V4SiC2S (P-6m2)

This crystal was derived from Ti4SiC2S (P-6m2) by replacing Ti by V.

How was it computed?
Our DFT code relaxed the cell in r2SCAN, with our DFT code's soft PAW datasets, plane waves to 500 eV, Gaussian smearing of 0.1 eV. A copy was also relaxed with the hybrid HSE06 (our DFT code).

Computing times, on virtual CPUs of a shared AMD EPYC server
Method | k-points | One run
r2SCAN (our DFT code) | 15×15×3 | 49 s on 1 CPU
rSCAN (GPAW) | 15×15×3 | not given
HSE06 (our DFT code) | 12×12×3 | 50 s on 4 CPUs
PBEsol+DMFT (w2dynamics) | 20×20×4 | not given
One run is the wall time to compute the 8-atom cell from scratch, at fixed geometry with those k-points, plus any analysis of its bands, orbitals and charges, which differs between methods. DMFT's k-points and times are for primitive cells, which can have fewer atoms, and one run covers its bands and all the iterations of its loop.

The formation energy's elemental references include diamond-cubic C and the S8 molecule. The resistivity is only the part that phonons cause in a perfect, ordered crystal, by the Boltzmann equation with harmonic phonons and no thermal expansion. In tests, half of 74 compounds measured 1.1 to 2 times r2SCAN's value, or 1.2 to 2.1 times PBEsol's, in part from their defects. A quarter measured more, carbides often several times as much, and a few about a third less than was computed. The mean over directions is the inverse of the mean conductivity, and is near a polycrystal's value. HSE06 tends to make a metal's bands too wide and its moments too large, so a GGA is often nearer to measurement.

Where are the atoms?
data_V4SiC2S
_symmetry_space_group_name_H-M 'P-6m2'
_symmetry_Int_Tables_number 187
_cell_length_a 3.042
_cell_length_b 3.042
_cell_length_c 11.179
_cell_angle_alpha 90
_cell_angle_beta 90
_cell_angle_gamma 120
loop_
_atom_site_label
_atom_site_fract_x
_atom_site_fract_y
_atom_site_fract_z
C1 0.3333 0.6667 0.2568
Si1 0.6667 0.3333 0
S1 0 0 0.5
V1 0.6667 0.3333 0.3526
V2 0 0 0.1633

What does the calculation predict?
Method | Formation energy (eV/atom) | Volume per atom (Å³) | Resistivity from phonons at 300 K (mean over directions), in μΩ cm
r2SCAN | −0.730 | 11.20 | 36.1
HSE06 | −0.738 | 10.92 | n/a

It has no band gap in r2SCAN, and the states at the Fermi level are mainly V d. It has none in HSE06 either. Dynamical mean-field theory (PBEsol+DMFT in w2dynamics; U = 4.9 eV and J = 0.64 eV on V d; a static U of 3 eV on S p) describes the paramagnet at 600 K. Such results depend on U and J, and some true Mott insulators stay metals. The paramagnet is a Fermi liquid. It has a mass enhancement of 1.2 and no large unscreened d moment.

What is known of its stability?
At 0 K, r2SCAN finds no imaginary vibration in a supercell of 400 atoms.